Relaxed structures: TaPt3

In TaPt3, every Ta atom was replaced by Ti or Ni. Each began in the structure of TaPt3, and the atoms and the lattice relaxed within its symmetry.

TaPt3 (Pm-3m), relaxed in LDA (VASP):
{"group": "Pm-3m", "cell": {"a": 3.936}, "sites": [["Pt", "3c", 0, 0.5, 0.5], ["Ta", "1a", 0, 0, 0]]}

TaPt3 (Pm-3m), relaxed in r2SCAN+rVV10 (our DFT code):
{"group": "Pm-3m", "cell": {"a": 3.958}, "sites": [["Pt", "3c", 0, 0.5, 0.5], ["Ta", "1a", 0, 0, 0]]}

TaPt3 (Pm-3m), relaxed in r2SCAN-L (VASP):
{"group": "Pm-3m", "cell": {"a": 3.998}, "sites": [["Pt", "3c", 0, 0.5, 0.5], ["Ta", "1a", 0, 0, 0]]}

NiPt3 (Pm-3m), spin-polarized, relaxed in r2SCAN-L (VASP):
{"group": "Pm-3m", "cell": {"a": 3.88}, "sites": [["Ni", "1a", 0, 0, 0], ["Pt", "3c", 0, 0.5, 0.5]]}

NiPt3 (Pm-3m), held on the lattice of TaPt3, spin-polarized, relaxed in r2SCAN (our DFT code):
{"group": "Pm-3m", "cell": {"a": 3.971}, "sites": [["Ni", "1a", 0, 0, 0], ["Pt", "3c", 0, 0.5, 0.5]]}

NiPt3 (Pm-3m), held on the lattice of TaPt3, spin-polarized, relaxed in PBEsol (our DFT code):
{"group": "Pm-3m", "cell": {"a": 3.952}, "sites": [["Ni", "1a", 0, 0, 0], ["Pt", "3c", 0, 0.5, 0.5]]}

NiPt3 (Pm-3m), held on the lattice of TaPt3, spin-polarized, relaxed in LDA (VASP):
{"group": "Pm-3m", "cell": {"a": 3.936}, "sites": [["Ni", "1a", 0, 0, 0], ["Pt", "3c", 0, 0.5, 0.5]]}

NiPt3 (Pm-3m), held on the lattice of TaPt3, spin-polarized, relaxed in r2SCAN+rVV10 (our DFT code):
{"group": "Pm-3m", "cell": {"a": 3.958}, "sites": [["Ni", "1a", 0, 0, 0], ["Pt", "3c", 0, 0.5, 0.5]]}

NiPt3 (Pm-3m), held on the lattice of TaPt3, spin-polarized, relaxed in r2SCAN-L (VASP):
{"group": "Pm-3m", "cell": {"a": 3.998}, "sites": [["Ni", "1a", 0, 0, 0], ["Pt", "3c", 0, 0.5, 0.5]]}

NiPt3 (Pm-3m), held on the lattice of TaPt3, spin-polarized, relaxed in HSE06 (our DFT code) (doubtful):
{"group": "Pm-3m", "cell": {"a": 3.961}, "sites": [["Ni", "1a", 0, 0, 0], ["Pt", "3c", 0, 0.5, 0.5]]}
